Trigonal Na2Li2TeSe3 from first principles

Na2Li2TeSe3 was modelled from NaLiS2 (P3m1; itself made from NaS by substitution) by replacing 75% of the S by Se in an ordered pattern, then replacing S by Te.

The geometry is from PBE (Quantum ESPRESSO, 80 Ry cutoff) under symmetry constraints. Single-point runs followed with the hybrid HSE06@PBE (GPAW). Values from the machine-learned potential MACE-MPA-0+D3(BJ) follow a separate relaxation.

Computing times, on virtual CPUs of a shared server
Method | k-points | One run
PBE (Quantum ESPRESSO) | 6×6×2 | 2.1 min on 2 CPUs
r2SCAN+D4 (VASP) | 6×6×2 | not given
HSE06@PBE (GPAW) | 4×4×1 | not given
MACE-MPA-0+D3(BJ) | n/a | under 1 s on 1 CPU
One run is the wall time to compute the 8-atom cell from scratch, at fixed geometry with those k-points, plus any analysis of its bands, orbitals and charges, which differs between methods.

A machine-learned potential finds that this structure, once disturbed, distorts and gains at least 10 meV per atom. Spin-orbit coupling is left out of the properties listed below, though the crystal holds Te.

The crystal is trigonal (P3m1). Its primitive cell in extended XYZ format, in Å:
8
Lattice="4.5516 0 0 -2.2758 3.9418 0 0 0 10.845" pbc="T T T"
Li 0 0 5.365
Li 2.276 1.314 8.3
Na 0 0 0.02
Na 0 2.628 2.736
Te 0 2.628 6.67
Se 2.276 1.314 1.526
Se 2.276 1.314 4.023
Se 0 2.628 9.316

Li has 3 Se at 2.82 to 2.95 and 3 Te at 2.93 to 3.09 Å.

At 0 K, MACE-MPA-0+D3(BJ) finds it unstable, with imaginary vibration at the zone centre (down to 26i cm⁻¹).

Property | PBE | HSE06@PBE | MACE-MPA-0+D3(BJ)
Band gap (eV) | 0.05 | 0.77 | n/a
Formation energy (eV/atom) | −0.798 | n/a | −0.836
Volume per atom (Å³) | 24.32 | n/a | 22.62

The PBE gap is so narrow that the bands may be crossed or inverted. Local-orbital PBE in the program CP2K has no result, as it failed a test of convergence. G0W0@PBE in the program VASP has no result, as it needs a gap in the underlying bands, and they have none.